Orthorhombic ZrTaSiGe from first principles

This crystal was derived from TiTaSiGe (Pm; itself made from TiSi by substitution) by replacing Ti by Zr.

How was it computed?
Structure relaxed by PBE in the program VASP. Relaxed separately: the machine-learned potential PET-OMat-S.

Computing times, on virtual CPUs of a shared server
Method | k-points | One run
PBE (VASP) | 9×12×5 | 3.4 min on 2 CPUs
PET-OMat-S | n/a | under 1 s on 1 CPU
One run is the wall time to compute the 8-atom cell from scratch, at fixed geometry with those k-points, plus any analysis of its bands, orbitals and charges, which differs between methods.

The density of states is a broadened average over interpolated bands, and can be 20% or more from the value at the Fermi level itself.

Where are the atoms?
The crystal is orthorhombic (Pmn21). Its primitive cell in extended XYZ format, in Å:
8
Lattice="4.879 0 0 0 0 -3.7137 0 7.7802 0" pbc="T T T"
Si 1.896 2.006 0
Si 4.335 5.774 -1.857
Zr 2.291 0.109 -1.857
Zr 4.731 7.671 0
Ge 2.173 5.756 0
Ge 4.613 2.024 -1.857
Ta 4.847 4.03 0
Ta 2.408 3.751 -1.857

What does the calculation predict?
Method | Formation energy (eV/atom) | Volume per atom (Å³) | Bulk modulus (GPa) | Density of states at E_F (states/eV per atom)
PBE | −0.352 | 17.62 | n/a | 0.45
PET-OMat-S | −0.356 | 17.80 | 102 | n/a

It has no band gap in PBE, and the states at the Fermi level are mainly Zr d and Ta d.

What is known of its stability?
At 0 K, PET-OMat-S finds no imaginary vibration in a supercell of 32 atoms.